Relaxed structures: Nb2Mo3

Films of Nb2Mo3 with (100) faces were cut to different thicknesses. Each has the bulk's composition, and bare surfaces. Indices refer to the conventional cell of the ordered crystal (C2/m). On the cubic axes of the simpler crystal in which Nb and Mo aren't told apart, (100) is of the type {211}. The in-plane lattice was held at the bulk's, and all atoms relaxed.

Nb2Mo3 (C2/m), relaxed in rev-vdW-DF2 (CP2K):
{"group": "C2/m", "cell": {"a": 13.21, "b": 4.532, "c": 2.795, "beta": 98.09}, "sites": [["Mo", "2a", 0, 0, 0], ["Mo", "4i", 0.2008, 0, 0.8065], ["Nb", "4i", 0.1013, 0.5, 0.3964]]}

The (100) surface of Nb2Mo3 (C2/m), 6.5 Å film, relaxed in rev-vdW-DF2 (CP2K):
5
Lattice="4.5316 0 0 0 2.7947 0 0 0 18.2059" pbc="T T F"
Mo 2.266 2.743 6.668
Nb 0 0.913 7.746
Mo 2.266 1.863 9.103
Nb 0 0.019 10.46
Mo 2.266 0.984 11.538

The (100) surface of Nb2Mo3 (C2/m), 13.0 Å film, relaxed in rev-vdW-DF2 (CP2K):
10
Lattice="4.5316 0 0 0 2.7947 0 0 0 24.683" pbc="T T F"
Mo 2.266 2.699 6.662
Nb 0 0.88 7.702
Mo 2.266 1.87 9.063
Nb 0 2.769 10.39
Mo 2.266 0.949 11.711
Mo 0 1.847 12.972
Nb 2.266 0.026 14.293
Mo 0 0.925 15.62
Nb 2.266 1.915 16.981
Mo 0 0.096 18.021

The (100) surface of Nb2Mo3 (C2/m), 19.4 Å film, relaxed in rev-vdW-DF2 (CP2K):
15
Lattice="4.5316 0 0 0 2.7947 0 0 0 31.1601" pbc="T T F"
Mo 2.266 2.723 6.628
Nb 0 0.904 7.669
Mo 2.266 1.895 9.026
Nb 0 2.786 10.35
Mo 2.266 0.95 11.678
Mo 0 1.843 12.948
Nb 2.266 0.013 14.251
Mo 0 0.932 15.58
Nb 2.266 1.851 16.909
Mo 0 0.022 18.212
Mo 2.266 0.914 19.482
Nb 0 1.873 20.81
Mo 2.266 2.764 22.134
Nb 0 0.96 23.491
Mo 2.266 1.936 24.532
